Relaxed structures: AlB3N4

In AlB3N4, one Al atom in 4 was replaced by Ge or Hg. All runs used one cell of 32 atoms, in which the atoms and the lattice relaxed.

Ge substituting for Al in AlB3N4 (Pm), 1 in 4, spin-polarized, relaxed in rev-vdW-DF2 (VASP):
32
Lattice="3.4286 0 5.5667 -4.4797 5.2405 -0.2908 -4.4797 -5.2405 -0.2908" pbc="T T T"
B -4.601 -2.628 -0.275
B -4.594 0 -0.268
B -4.601 2.628 -0.275
N -3.08 -2.645 0.031
N -3.08 2.645 0.031
N -3.084 0 0.083
Ge -7.236 0 1.866
Al -2.772 -2.691 2.004
Al -2.739 0 2.025
Al -2.772 2.691 2.004
N -5.455 0 2.36
N -1.003 -2.628 2.498
N -0.988 0 2.505
N -1.003 2.628 2.498
B -4.882 -1.334 2.575
B -4.882 1.334 2.575
B -0.475 -1.312 2.898
B -0.475 1.312 2.898
N -3.489 -1.343 3.017
N -3.489 1.343 3.017
N 0.901 -1.336 3.482
N 0.901 1.336 3.482
B -3.362 -1.297 4.64
B -3.362 1.297 4.64
N -4.141 0 5.019
N -1.864 -3.923 5.13
N -1.848 -1.304 5.099
B 1.1 -1.324 5.057
N -1.848 1.304 5.099
B 1.1 1.324 5.057
N -1.864 3.923 5.13
B 3.331 0 5.494

Hg substituting for Al in AlB3N4 (Pm), 1 in 4, spin-polarized, relaxed in rev-vdW-DF2 (VASP):
32
Lattice="3.4112 0 5.6542 -4.5138 5.2052 -0.2603 -4.5138 -5.2052 -0.2603" pbc="T T T"
B -4.625 -2.617 -0.24
B -4.618 0 -0.224
B -4.625 2.617 -0.24
N -3.098 -2.636 0.084
N -3.098 2.636 0.084
N -3.11 0 0.159
Hg -7.286 0 1.505
Al -2.802 -2.723 2.13
Al -2.84 0 2.118
Al -2.802 2.723 2.13
N -5.375 0 2.376
N -1.028 -2.612 2.564
N -1.093 0 2.605
N -1.028 2.612 2.564
B -4.915 -1.333 2.668
B -4.915 1.333 2.668
B -0.541 -1.285 3.011
B -0.541 1.285 3.011
N -3.525 -1.386 3.154
N -3.525 1.386 3.154
N 0.79 -1.308 3.645
N 0.79 1.308 3.645
B -3.404 -1.319 4.735
B -3.404 1.319 4.735
N -4.202 0 5.086
N -1.916 -3.902 5.238
N -1.89 -1.302 5.212
B 1.058 -1.297 5.181
N -1.89 1.302 5.212
B 1.058 1.297 5.181
N -1.916 3.902 5.238
B 3.302 0 5.525
